Relaxed structures: LiAuS

In LiAuS, one S atom in 8 was replaced by Br or Bi. All runs used one cell of 24 atoms, in which the atoms and the lattice relaxed.

Br substituting for S in LiAuS (Fddd), 1 in 8, relaxed in PBE (VASP):
24
Lattice="0 4.5543 -5.6585 0 4.6927 5.7677 9.0459 0 0" pbc="T T T"
Au 5.651 5.291 -4.263
Au 3.394 3.483 -4.22
Li 0.045 4.593 -3.856
S 4.864 2.277 -2.829
S 8.78 2.277 -2.829
Li 4.515 4.374 -1.582
Au 1.173 3.448 -1.409
Au 7.847 5.749 -1.388
Li 6.879 2.239 -1.072
Li 2.058 6.963 -0.945
S 1.874 0 0
S 7.411 0 0
S 2.566 4.624 0.055
S 6.405 4.624 0.055
Li 2.058 2.284 1.054
Li 6.879 7.008 1.181
Au 7.847 3.498 1.497
Au 1.173 5.799 1.518
Li 4.515 4.873 1.691
S 0.289 2.346 2.884
Br 4.191 2.346 2.884
Li 0.045 4.654 3.965
Au 3.394 5.764 4.329
Au 5.651 3.956 4.372

Bi substituting for S in LiAuS (Fddd), 1 in 8, spin-polarized, relaxed in PBE (VASP):
24
Lattice="0 4.7425 -5.5174 0 4.7977 5.564 9.1965 0 0" pbc="T T T"
Au 3.542 3.61 -4.133
Au 5.889 5.763 -4.068
Li 0.037 4.752 -3.824
S 4.995 2.371 -2.759
S 8.96 2.371 -2.759
Li 4.703 4.425 -1.546
Au 1.211 3.615 -1.418
Au 7.927 5.954 -1.421
Li 6.976 2.291 -1.018
Li 1.828 7.213 -0.827
S 2.019 0 0
S 7.483 0 0
S 2.643 4.77 0.023
S 6.545 4.77 0.023
Li 1.828 2.328 0.873
Li 6.976 7.25 1.065
Au 7.927 3.586 1.468
Au 1.211 5.925 1.465
Li 4.703 5.115 1.593
S 0.248 2.399 2.782
Bi 4.043 2.399 2.782
Li 0.037 4.788 3.87
Au 5.889 3.777 4.114
Au 3.542 5.93 4.18
